Computed properties of MgZr2ScRu2 (I4mm)

MgZr2ScRu2 was derived from MgSc3Ru2 (P4/mmm) by replacing 66.7% of the Sc by Zr in an ordered pattern.

We optimised the atoms and lattice with plane-wave r2SCAN in VASP, keeping the symmetry. We then ran optB86b-vdW (VASP) on the result. For comparison we relaxed it with PBEsol (Quantum ESPRESSO) and the machine-learned potential PET-MAD-S 1.6.

Computing times, on virtual CPUs of a shared Intel Xeon server
Method | k-points | One run
r2SCAN (VASP) | 7×7×7 | not given
PBEsol (Quantum ESPRESSO) | 7×7×7 | 5.3 min on 8 CPUs
optB86b-vdW (VASP) | 7×7×7 | not given
rMS-RPBEl (VASP) | 7×7×7 | not given
r2SCAN+rVV10 (VASP) | 7×7×7 | not given
PET-MAD-S 1.6 | n/a | under 1 s on 1 CPU
One run is the wall time to compute the 12-atom cell from scratch, at fixed geometry with those k-points, plus any analysis of its bands, orbitals and charges, which differs between methods.

The density of states is a broadened average over interpolated bands, and can be 20% or more from the value at the Fermi level itself.

Tetragonal, I4mm (No. 107), with a = 4.636 Å, c = 21.002 Å
Mg 4b (0, 1/2, 0.2498)
Zr 2a (0, 0, 0.0015), 2a (0, 0, 0.6502), 2a (0, 0, 0.3486), 2a (0, 0, 0.8478)
Sc 2a (0, 0, 0.5004), 2a (0, 0, 0.1521)
Ru 4b (0, 1/2, 0.0793), 4b (0, 1/2, 0.4206)

Property | Method and value
Formation energy (eV/atom) | r2SCAN gives −0.471, PBEsol gives −0.397, PET-MAD-S 1.6 gives −0.475
Volume per atom (Å³) | r2SCAN gives 18.81, PBEsol gives 18.30, PET-MAD-S 1.6 gives 18.96
Bulk modulus (GPa) | PET-MAD-S 1.6 gives 93
Density of states within 0.4 eV of E_F (states/eV per atom) | r2SCAN gives 0.57, PBEsol gives 0.67, optB86b-vdW gives 0.67

It has no band gap in r2SCAN, and the states at the Fermi level are mainly Zr d and Ru d.

At 0 K, PET-MAD-S 1.6 finds no imaginary vibration in a supercell of 48 atoms. Its r2SCAN energy of mixing from MgSc3Ru2 and MgZr3Ru2 in the P4/mmm structure is −8 meV/atom.